Relaxed structures: VPd3

In VPd3, one Pd atom in 18 was replaced by Ag, In or Pt. All runs used one cell of 24 atoms, in which the atoms and the lattice relaxed.

Ag substituting for Pd in VPd3 (P63/mmc), 1 in 18, spin-polarized, relaxed in r2SCAN:
24
Lattice="2.755 -4.7416 -4.4693 -5.5153 0 -4.4726 2.755 4.7416 -4.4693" pbc="T T T"
Pd -0.015 -1.595 -10.056
Pd 1.4 0.819 -10.051
Pd -1.397 0.798 -10.045
V -0.023 -3.208 -7.885
Pd -2.76 -3.143 -7.824
Pd -1.398 -0.815 -7.817
Pd 1.397 -0.804 -7.829
Pd 4.111 -0.8 -7.832
V 2.773 1.534 -7.761
V -2.76 1.587 -7.824
Pd -0.007 1.594 -7.82
Pd -1.361 3.941 -7.813
Pd 1.351 -3.923 -5.595
V -2.832 -1.576 -5.585
Ag -0.002 -1.561 -5.588
V 2.828 -1.576 -5.591
Pd -4.123 0.798 -5.604
Pd -1.404 0.819 -5.592
Pd 1.4 0.819 -5.584
Pd 2.765 3.146 -5.589
V -0.002 3.17 -5.588
Pd 1.394 -0.815 -3.359
Pd 0.003 1.594 -3.356
Pd -1.401 -0.804 -3.347

Ag substituting for Pd in VPd3 (P63/mmc), 1 in 18, spin-polarized, relaxed in PBEsol:
24
Lattice="2.724 -4.6925 -4.4382 -5.4474 0 -4.4379 2.724 4.6925 -4.4382" pbc="T T T"
Pd -0.002 -1.579 -9.988
Pd -1.376 0.796 -9.979
Pd 1.385 0.81 -9.983
V -0.003 -3.162 -7.822
Pd -2.724 -3.11 -7.767
Pd -1.385 -0.803 -7.771
Pd 1.386 -0.801 -7.777
Pd 4.066 -0.793 -7.773
V -2.724 1.56 -7.767
Pd 0.001 1.58 -7.761
Pd -1.341 3.899 -7.761
V 2.727 1.531 -7.712
Pd 1.34 -3.883 -5.551
V 2.785 -1.565 -5.552
Pd -4.071 0.796 -5.555
Pd -1.393 0.806 -5.552
V -2.785 -1.565 -5.544
Ag 0 -1.549 -5.548
Pd 1.393 0.806 -5.543
V 0 3.136 -5.548
Pd 2.727 3.114 -5.546
Pd -1.386 -0.801 -3.319
Pd 1.385 -0.803 -3.325
Pd 0 1.58 -3.334

Ag substituting for Pd in VPd3 (P63/mmc), 1 in 18, spin-polarized, relaxed in HSE06 (doubtful):
24
Lattice="2.7933 -4.8024 -4.4561 -5.6042 0 -4.4669 2.7933 4.8024 -4.4561" pbc="T T T"
Pd -0.035 -1.616 -10.024
Pd -1.426 0.794 -10.02
Pd 1.412 0.833 -10.036
V -0.015 -3.251 -7.873
Pd -2.809 -3.185 -7.808
Pd -1.427 -0.829 -7.788
Pd 1.417 -0.801 -7.812
Pd 4.177 -0.818 -7.819
V -2.809 1.601 -7.808
Pd -0.01 1.611 -7.81
Pd -1.398 3.985 -7.787
V 2.794 1.551 -7.732
Pd 1.367 -3.97 -5.57
V -2.884 -1.59 -5.576
Ag -0.007 -1.569 -5.575
V 2.87 -1.59 -5.573
Pd -4.193 0.794 -5.596
Pd -1.42 0.84 -5.586
Pd 1.405 0.84 -5.563
V -0.007 3.204 -5.575
Pd 2.814 3.187 -5.582
Pd 1.412 -0.829 -3.361
Pd -1.431 -0.801 -3.338
Pd -0.004 1.611 -3.339

In substituting for Pd in VPd3 (P63/mmc), 1 in 18, spin-polarized, relaxed in r2SCAN:
24
Lattice="2.7726 -4.7467 -4.4997 -5.5458 0 -4.5 2.7726 4.7467 -4.4997" pbc="T T T"
Pd 0.008 -1.589 -10.127
Pd -1.393 0.784 -10.092
Pd 1.409 0.853 -10.109
V -0.023 -3.255 -7.991
Pd -2.773 -3.156 -7.875
Pd -1.405 -0.82 -7.858
Pd 1.406 -0.805 -7.879
Pd 4.141 -0.791 -7.895
V -2.773 1.585 -7.875
Pd -0.008 1.597 -7.865
Pd -1.369 3.956 -7.854
V 2.795 1.491 -7.758
Pd -4.154 0.784 -5.657
Pd 1.363 -3.894 -5.64
V -2.91 -1.585 -5.612
V 2.91 -1.585 -5.637
In 0 -1.528 -5.625
Pd -1.415 0.828 -5.639
Pd 1.415 0.828 -5.61
V 0 3.171 -5.625
Pd 2.765 3.158 -5.622
Pd -1.406 -0.805 -3.37
Pd 1.404 -0.82 -3.391
Pd 0.008 1.597 -3.385

In substituting for Pd in VPd3 (P63/mmc), 1 in 18, spin-polarized, relaxed in PBEsol:
24
Lattice="2.7344 -4.6936 -4.4705 -5.4685 0 -4.4703 2.7344 4.6936 -4.4705" pbc="T T T"
Pd 0.004 -1.569 -10.062
Pd -1.376 0.789 -10.033
Pd 1.391 0.834 -10.045
V -0.015 -3.205 -7.94
Pd -2.734 -3.118 -7.823
Pd -1.39 -0.81 -7.819
Pd 1.393 -0.802 -7.835
Pd 4.084 -0.79 -7.838
V -2.734 1.567 -7.823
Pd 0 1.58 -7.81
Pd -1.35 3.904 -7.809
V 2.75 1.488 -7.707
Pd 1.343 -3.86 -5.601
V -2.867 -1.581 -5.574
V 2.868 -1.581 -5.602
In 0 -1.511 -5.588
Pd -4.092 0.789 -5.613
Pd -1.407 0.819 -5.6
Pd 1.407 0.819 -5.576
V 0 3.144 -5.588
Pd 2.73 3.124 -5.585
Pd 1.39 -0.81 -3.357
Pd 0.001 1.58 -3.366
Pd -1.393 -0.802 -3.341

In substituting for Pd in VPd3 (P63/mmc), 1 in 18, spin-polarized, relaxed in HSE06 (doubtful: the cells may be in different spin or electronic states, so their differences needn't come from the stated change):
24
Lattice="2.8018 -4.7933 -4.4972 -5.6058 0 -4.4986 2.8018 4.7933 -4.4972" pbc="T T T"
Pd 0.027 -1.587 -10.149
Pd -1.403 0.791 -10.088
Pd 1.42 0.897 -10.103
V -0.026 -3.329 -7.991
Pd -2.804 -3.19 -7.871
Pd -1.405 -0.846 -7.859
Pd 1.416 -0.811 -7.88
Pd 4.176 -0.774 -7.888
V -2.804 1.58 -7.871
Pd -0.021 1.61 -7.851
Pd -1.376 4.019 -7.854
V 2.826 1.464 -7.75
Pd -4.205 0.791 -5.654
Pd 1.379 -3.896 -5.638
V -2.938 -1.595 -5.604
V 2.937 -1.595 -5.64
In -0.001 -1.516 -5.622
Pd -1.433 0.822 -5.634
Pd 1.431 0.822 -5.611
V -0.001 3.186 -5.622
Pd 2.773 3.206 -5.592
Pd -1.417 -0.811 -3.364
Pd 1.403 -0.846 -3.385
Pd 0.019 1.61 -3.393

Pt substituting for Pd in VPd3 (P63/mmc), 1 in 18, spin-polarized, relaxed in r2SCAN:
24
Lattice="2.7353 -4.7546 -4.4518 -5.4719 0 -4.4526 2.7353 4.7546 -4.4518" pbc="T T T"
Pd 0.012 -1.612 -10.024
Pd -1.391 0.801 -10.025
Pd 1.378 0.79 -10.024
V 0.005 -3.15 -7.775
Pd -2.737 -3.148 -7.791
Pd -1.392 -0.792 -7.807
Pd 1.388 -0.8 -7.799
Pd 4.084 -0.804 -7.782
V -2.737 1.578 -7.791
Pd 0 1.615 -7.8
V 2.729 1.604 -7.807
Pd -1.35 3.951 -7.799
Pd 1.356 -3.964 -5.558
V -2.694 -1.584 -5.566
Pt -0.001 -1.625 -5.565
V 2.693 -1.584 -5.564
Pd -4.082 0.801 -5.558
Pd -1.388 0.803 -5.563
Pd 1.386 0.803 -5.567
Pd 2.722 3.142 -5.558
V -0.001 3.151 -5.565
Pd -1.389 -0.8 -3.331
Pd 1.391 -0.792 -3.323
Pd -0.001 1.615 -3.33

Pt substituting for Pd in VPd3 (P63/mmc), 1 in 18, spin-polarized, relaxed in PBEsol:
24
Lattice="2.7111 -4.708 -4.4177 -5.4219 0 -4.4174 2.7111 4.708 -4.4177" pbc="T T T"
Pd 0.007 -1.599 -9.939
Pd -1.378 0.795 -9.942
Pd 1.372 0.782 -9.941
Pd -2.711 -3.113 -7.731
V -0.001 -3.13 -7.715
Pd -1.378 -0.788 -7.737
Pd 1.381 -0.787 -7.732
Pd 4.048 -0.797 -7.727
V -2.711 1.575 -7.731
Pd -0.002 1.6 -7.734
V 2.712 1.578 -7.747
Pd -1.337 3.911 -7.735
Pd 1.339 -3.926 -5.521
V -2.694 -1.574 -5.522
Pt 0 -1.607 -5.522
V 2.694 -1.574 -5.522
Pd -4.043 0.795 -5.519
Pd -1.372 0.796 -5.521
Pd 1.373 0.796 -5.523
V 0 3.133 -5.522
Pd 2.705 3.109 -5.522
Pd -1.38 -0.787 -3.312
Pd 1.378 -0.788 -3.307
Pd 0.002 1.6 -3.31

Pt substituting for Pd in VPd3 (P63/mmc), 1 in 18, spin-polarized, relaxed in HSE06 (doubtful):
24
Lattice="2.7804 -4.8216 -4.4381 -5.5619 0 -4.4388 2.7804 4.8216 -4.4381" pbc="T T T"
Pd 0.01 -1.632 -9.992
Pd -1.422 0.799 -9.997
Pd 1.397 0.81 -9.998
Pd -2.781 -3.194 -7.767
Pd -1.416 -0.8 -7.774
Pd 1.407 -0.811 -7.774
Pd 4.158 -0.821 -7.764
V -2.781 1.607 -7.767
Pd 0.01 1.635 -7.784
V 2.775 1.616 -7.797
Pd -1.378 4.001 -7.77
V 0.004 -3.206 -7.737
V -2.755 -1.601 -5.55
Pd 1.382 -4.011 -5.536
Pt 0 -1.642 -5.548
V 2.754 -1.601 -5.546
Pd -4.141 0.799 -5.537
Pd -1.401 0.819 -5.55
Pd 1.4 0.819 -5.546
V 0 3.2 -5.548
Pd 2.77 3.19 -5.542
Pd -1.408 -0.811 -3.321
Pd 1.415 -0.8 -3.322
Pd -0.011 1.635 -3.312
